Cubic GdPtHgAg from first principles

GdPtHgAg was modelled from GdPtHgCd (F-43m; itself made from GdAu2Cd by substitution) by replacing Cd by Ag.

We optimised the atoms and lattice with plane-wave PBE in VASP, keeping the symmetry. For comparison we relaxed it with PBEsol+U (our DFT code; an effective U of 6 eV on Gd f (orthogonalised atomic orbitals)) and the machine-learned potential PET-OMat-S.

Computing times, on virtual CPUs of a shared Intel Xeon (Granite Rapids) server
Method | k-points | One run
PBE (VASP) | 9×9×9 | not given
PBEsol+U (our DFT code) | 9×9×9 | 54 s on 1 CPU
r2SCAN (our DFT code) | 9×9×9 | 2.5 min on 1 CPU
PET-OMat-S | n/a | under 1 s on 1 CPU
One run is the wall time to compute the 4-atom cell from scratch, at fixed geometry with those k-points, plus any analysis of its bands, orbitals and charges, which differs between methods.

A machine-learned potential finds that this structure, once disturbed, distorts and gains at least 32 meV per atom. The density of states is a broadened average over interpolated bands, and can be 20% or more from the value at the Fermi level itself. PBE: Without U the 4f levels lie too near the Fermi level. PBEsol+U: An open 4f shell can settle in one of several states, which need not be the lowest. The Fermi velocity is from interpolated bands, which at times puts it 10 to 20% too low. The spins were started parallel, and another order may lie lower.

The crystal is cubic (F-43m). Its primitive cell in fractional coordinates:
a, b, c = 4.93, 4.93, 4.93 Å; α, β, γ = 60°, 60°, 60°
Ag 0.5 0.5 0.5
Gd 0 0 0
Pt 0.75 0.75 0.75
Hg 0.25 0.25 0.25

Property | Method and value
Formation energy (eV/atom) | PBE gives −0.490, PET-OMat-S gives −0.486
Spin moment per atom (μB) | PBE gives 1.78, PBEsol+U gives 1.81
Volume per atom (Å³) | PBE gives 21.19, PBEsol+U gives 20.00, PET-OMat-S gives 21.38
Bulk modulus (GPa) | PET-OMat-S gives 81
Density of states at E_F (states/eV per atom) | PBE gives 0.58, PBEsol+U gives 0.50
Mean Fermi velocity (10⁵ m/s) | PBE gives 6.1, PBEsol+U gives 7.1

It has no band gap in PBE.

At 0 K, PET-OMat-S finds it unstable, with imaginary vibration in a supercell of 32 atoms (down to 37i cm⁻¹).